Orthorhombic SrFe3Sn6 from first principles

The starting structure is that of BaRu3Sn6 (Cmcm), with Ru replaced by Fe, and Ba replaced by Sr.

VASP relaxed the atoms and the lattice in PBE, with PBE PAW potentials (Fe_pv, Sr_sv, Sn_d), a 520 eV cutoff, Gaussian smearing of 0.1 eV and 4×4×6 k-points along the computed cell's own vectors. The spins are collinear and spin–orbit coupling is left out, so no moment has an orbital part. An atom's moment is the part within a sphere round it, so the atoms' moments needn't add up to the cell's. In a test, such moments on V to Ni lay typically 0.2 to 0.4 μB from measured ordered moments. In a test, a search of spin orders like the one below ended with antiparallel spins for three in four known antiferromagnets, and with parallel ones for seven in eight ferromagnets.

Computing times, on virtual CPUs of a shared Intel Xeon server
Method | k-points | Work | Runs | Total CPU time
PBE (VASP) | 4×4×6 | 1 cell of 20 atoms, relaxed | 7 | 29 h
A total includes any relaxation, mostly from another method's geometry, and further runs for band edges, spin states, other properties or references, whose cells and meshes can differ.

The PBE formation energy is against the pure elements, each relaxed by the same method, and has no fitted corrections. In a test on known compounds, such values lay typically 0.05 eV per atom from measured enthalpies, and over 0.18 in one case of ten. It doesn't show whether the crystal is stable against other compounds.

The crystal is orthorhombic, Cmcm (No. 63), with a = 7.742 Å, b = 26.234 Å, c = 4.359 Å. These and the sites are of the conventional cell, and the computed one has 20 atoms.

Element | Site | Position | Spin moment in PBE (μB)
Fe | 8g | 0.1677, 0.2189, 1/4 | 1.70
Fe | 4c | 0, 0.0364, 1/4 | 0.45
Sr | 4c | 0, 0.5894, 1/4 | −0.01
Sn | 4c | 0, 0.1319, 1/4 | −0.05
Sn | 8g | 0.2011, 0.0453, 3/4 | −0.02
Sn | 4c | 0, 0.7447, 1/4 | −0.09
Sn | 8g | 0.2037, 0.3265, 1/4 | −0.05

Property | Method and value
Net spin moment of the 20-atom cell | PBE gives 6.76 μB
Formation energy | PBE gives −0.115 eV/atom
Volume | PBE gives 22.14 Å³ per atom

In PBE the state given has parallel spins, and no gap or one of under 0.1 eV. Its spins started with sizes of 3 μB on Fe. The crystal was first relaxed from a start with parallel spins, and two other patterns of signs were then tried at that geometry. The first state is the one given. The nearest other had antiparallel spins that cancel, and lay 126 meV per atom of Fe above it. An order that wasn't tried may lie lower. The relaxation kept the symmetry of the atoms and their starting spins. Any distortions of under 0.02 Å were then averaged out.